Relaxed structures: SrHfO3

In SrHfO3, one Sr atom in 8 was replaced by Ba, Pb or Bi. All runs used one cell of 40 atoms, in which the atoms and the lattice relaxed.

Ba substituting for Sr in SrHfO3 (I4/mcm), 1 in 8, relaxed in PBE:
{"group": "I-4m2", "cell": {"a": 8.215, "c": 16.719}, "sites": [["Ba", "2c", 0, 0.5, 0.25], ["Hf", "16j", 0.2481, 0.2506, 0.6245], ["O", "8g", 0.2426, 0.2426, 0.5], ["O", "8h", 0.2459, 0.2541, 0.75], ["O", "8i", 0, 0.1979, 0.3718], ["O", "8i", 0, 0.1985, 0.8774], ["O", "8i", 0, 0.2957, 0.1208], ["O", "8i", 0, 0.3051, 0.6244], ["Sr", "2a", 0, 0, 0], ["Sr", "2b", 0, 0, 0.5], ["Sr", "2d", 0, 0.5, 0.75], ["Sr", "4e", 0, 0, 0.2485], ["Sr", "4f", 0, 0.5, 0.5004]]}

Pb substituting for Sr in SrHfO3 (I4/mcm), 1 in 8, relaxed in PBE:
{"group": "I-4m2", "cell": {"a": 8.195, "c": 16.706}, "sites": [["Hf", "16j", 0.2487, 0.2501, 0.6249], ["O", "8g", 0.2482, 0.2482, 0.5], ["O", "8h", 0.2442, 0.2558, 0.75], ["O", "8i", 0, 0.1946, 0.3741], ["O", "8i", 0, 0.1961, 0.8763], ["O", "8i", 0, 0.3013, 0.1242], ["O", "8i", 0, 0.3054, 0.6236], ["Pb", "2c", 0, 0.5, 0.25], ["Sr", "2a", 0, 0, 0], ["Sr", "2b", 0, 0, 0.5], ["Sr", "2d", 0, 0.5, 0.75], ["Sr", "4e", 0, 0, 0.2487], ["Sr", "4f", 0, 0.5, 0.5001]]}

Bi substituting for Sr in SrHfO3 (I4/mcm), 1 in 8, spin-polarized, relaxed in PBE:
{"group": "I-4m2", "cell": {"a": 8.195, "c": 16.691}, "sites": [["Bi", "2c", 0, 0.5, 0.25], ["Hf", "16j", 0.2477, 0.2514, 0.6253], ["O", "8g", 0.2458, 0.2458, 0], ["O", "8h", 0.2322, 0.2678, 0.75], ["O", "8i", 0, 0.1924, 0.8765], ["O", "8i", 0, 0.1939, 0.3756], ["O", "8i", 0, 0.3054, 0.6194], ["O", "8i", 0, 0.3067, 0.1292], ["Sr", "2a", 0, 0, 0], ["Sr", "2b", 0, 0, 0.5], ["Sr", "2d", 0, 0.5, 0.75], ["Sr", "4e", 0, 0, 0.2482], ["Sr", "4f", 0, 0.5, 0.0016]]}
